Trigonal Sc5SeTe4 from first principles

Sc5SeTe4 was built from Sc5SeS4 (R-3m) by replacing S by Te.

r2SCAN: meta-GGA DFT (our DFT code), gave the structure
HSE06: hybrid DFT (our DFT code), relaxed for itself
PBEsol: plane-wave DFT (our DFT code), relaxed for itself
MACE-MPA-0: machine-learned potential, relaxed for itself

Computing times, on virtual CPUs of a shared Intel Xeon server
Method | k-points | One run
r2SCAN (our DFT code) | 8×8×8 | 3.9 min on 1 CPU
PBEsol (our DFT code) | 8×8×8 | 2.2 min on 1 CPU
r2SCAN+D3(BJ)-ATM (our DFT code) | 8×8×8 | 2.7 min on 1 CPU
MS-PBEl (VASP) | 8×8×8 | not given
HSE06 (our DFT code) | 8×8×8 | 1.9 min on 16 CPUs
MACE-MPA-0 | n/a | under 1 s on 1 CPU
One run is the wall time to compute the 10-atom cell from scratch, at fixed geometry with those k-points, plus any analysis of its bands, orbitals and charges, which differs between methods.

HSE06 tends to make a metal's bands too wide and its moments too large, so a GGA is often nearer to measurement. The density of states is a broadened average over interpolated bands, and can be 20% or more from the value at the Fermi level itself.

The crystal is trigonal (R-3m). Its primitive cell in extended XYZ format, in Å:
10
Lattice="2.0489 3.5489 0 -2.0489 3.5489 0 0 -2.3659 16.8133" pbc="T T T"
Te 0 0 5.192
Te 0 4.732 11.621
Te 0 0 15.091
Te 0 4.732 1.722
Sc 0 0 0
Sc 0 0 9.744
Sc 0 4.732 7.069
Sc 0 2.366 3.422
Sc 0 2.366 13.391
Se 0 2.366 8.407

Property | r2SCAN | HSE06 | PBEsol | MACE-MPA-0
Formation energy (eV/atom) | −1.388 | −1.337 | −1.263 | −1.223
Volume per atom (Å³) | 24.45 | 24.09 | 23.46 | 24.58
Bulk modulus (GPa) | 70 | n/a | 73 | 61
Density of states at E_F (states/eV per atom) | 0.72 | 0.57 | 0.69 | n/a
Shear modulus (GPa) | 34 | n/a | 34 | 29
Debye temperature from elasticity (K) | 284 | n/a | 281 | 263
Highest phonon at Γ (cm⁻¹) | n/a | n/a | 243 | 195

It has no band gap in r2SCAN, and the states at the Fermi level are mainly Sc d. It has none in HSE06 either.

At 0 K, PBEsol finds no imaginary vibration at the zone centre, though MACE-MPA-0 finds it unstable, with imaginary vibration in a supercell of 40 atoms (down to 35i cm⁻¹).